Relaxed structures: BaPdSi

In BaPdSi, one Si atom in 8 was replaced by Ga or Ge. All runs used one cell of 24 atoms, in which the atoms and the lattice relaxed.

BaPdSi (P213), relaxed in vdW-DF3-opt1 (Quantum ESPRESSO):
{"group": "P2_13", "cell": {"a": 6.657}, "sites": [["Ba", "4a", 0.114, 0.114, 0.114], ["Pd", "4a", 0.1572, 0.3428, 0.6572], ["Si", "4a", 0.0936, 0.5936, 0.9064]]}

Ga substituting for Si in BaPdSi (P213), 1 in 8, relaxed in r2SCAN (VASP):
{"group": "R3", "cell": {"a": 9.5, "c": 23.357}, "sites": [["Ba", "3a", 0, 0, 0.055], ["Ba", "3a", 0, 0, 0.5568], ["Ba", "9b", 0.017, 0.2605, 0.3149], ["Ba", "9b", 0.0174, 0.2592, 0.8148], ["Ga", "3a", 0, 0, 0.2016], ["Pd", "3a", 0, 0, 0.4216], ["Pd", "3a", 0, 0, 0.923], ["Pd", "9b", 0.0401, 0.7705, 0.6928], ["Pd", "9b", 0.0426, 0.7605, 0.1921], ["Si", "3a", 0, 0, 0.7027], ["Si", "9b", 0.1036, 0.7063, 0.6003], ["Si", "9b", 0.104, 0.7061, 0.0983]]}

Ga substituting for Si in BaPdSi (P213), 1 in 8, relaxed in PBEsol (GPAW):
{"group": "R3", "cell": {"a": 9.42, "c": 23.15}, "sites": [["Ba", "3a", 0, 0, 0.4423], ["Ba", "3a", 0, 0, 0.9443], ["Ba", "9b", 0.0889, 0.4072, 0.3521], ["Ba", "9b", 0.0903, 0.4086, 0.8521], ["Ga", "3a", 0, 0, 0.7982], ["Pd", "3a", 0, 0, 0.0777], ["Pd", "3a", 0, 0, 0.579], ["Pd", "9b", 0.095, 0.7111, 0.4743], ["Pd", "9b", 0.1048, 0.7086, 0.9737], ["Si", "3a", 0, 0, 0.2968], ["Si", "9b", 0.0405, 0.7708, 0.0665], ["Si", "9b", 0.0407, 0.7713, 0.5686]]}

Ga substituting for Si in BaPdSi (P213), 1 in 8, relaxed in vdW-DF3-opt1 (Quantum ESPRESSO):
{"group": "R3", "cell": {"a": 9.436, "c": 23.18}, "sites": [["Ba", "3a", 0, 0, 0.4428], ["Ba", "3a", 0, 0, 0.9447], ["Ba", "9b", 0.0898, 0.4067, 0.3521], ["Ba", "9b", 0.0911, 0.408, 0.8519], ["Ga", "3a", 0, 0, 0.7976], ["Pd", "3a", 0, 0, 0.0781], ["Pd", "3a", 0, 0, 0.5795], ["Pd", "9b", 0.0962, 0.7124, 0.4742], ["Pd", "9b", 0.1054, 0.7098, 0.9735], ["Si", "3a", 0, 0, 0.2962], ["Si", "9b", 0.0418, 0.7714, 0.0667], ["Si", "9b", 0.0421, 0.7721, 0.5687]]}

Ge substituting for Si in BaPdSi (P213), 1 in 8, relaxed in r2SCAN (VASP):
{"group": "R3", "cell": {"a": 9.505, "c": 23.222}, "sites": [["Ba", "3a", 0, 0, 0.4433], ["Ba", "3a", 0, 0, 0.943], ["Ba", "9b", 0.0911, 0.408, 0.8522], ["Ba", "9b", 0.0911, 0.4093, 0.3522], ["Ge", "3a", 0, 0, 0.7964], ["Pd", "3a", 0, 0, 0.0771], ["Pd", "3a", 0, 0, 0.5782], ["Pd", "9b", 0.0962, 0.7077, 0.4744], ["Pd", "9b", 0.1038, 0.7067, 0.9742], ["Si", "3a", 0, 0, 0.2975], ["Si", "9b", 0.0377, 0.7697, 0.568], ["Si", "9b", 0.0415, 0.7721, 0.0671]]}

Ge substituting for Si in BaPdSi (P213), 1 in 8, relaxed in PBEsol (GPAW):
{"group": "R3", "cell": {"a": 9.423, "c": 23.034}, "sites": [["Ba", "3a", 0, 0, 0.4425], ["Ba", "3a", 0, 0, 0.9424], ["Ba", "9b", 0.0899, 0.4101, 0.3524], ["Ba", "9b", 0.09, 0.4093, 0.8525], ["Ge", "3a", 0, 0, 0.7962], ["Pd", "3a", 0, 0, 0.0779], ["Pd", "3a", 0, 0, 0.5788], ["Pd", "9b", 0.0977, 0.7094, 0.4742], ["Pd", "9b", 0.1047, 0.7085, 0.9739], ["Si", "3a", 0, 0, 0.2971], ["Si", "9b", 0.039, 0.7703, 0.5681], ["Si", "9b", 0.0423, 0.7724, 0.0672]]}

Ge substituting for Si in BaPdSi (P213), 1 in 8, relaxed in vdW-DF3-opt1 (Quantum ESPRESSO):
{"group": "R3", "cell": {"a": 9.437, "c": 23.059}, "sites": [["Ba", "3a", 0, 0, 0.4429], ["Ba", "3a", 0, 0, 0.9427], ["Ba", "9b", 0.0905, 0.4087, 0.8524], ["Ba", "9b", 0.0908, 0.4096, 0.3524], ["Ge", "3a", 0, 0, 0.7956], ["Pd", "3a", 0, 0, 0.0784], ["Pd", "3a", 0, 0, 0.5792], ["Pd", "9b", 0.099, 0.7103, 0.474], ["Pd", "9b", 0.1053, 0.7098, 0.9738], ["Si", "3a", 0, 0, 0.2966], ["Si", "9b", 0.0406, 0.7711, 0.5682], ["Si", "9b", 0.0436, 0.7729, 0.0674]]}
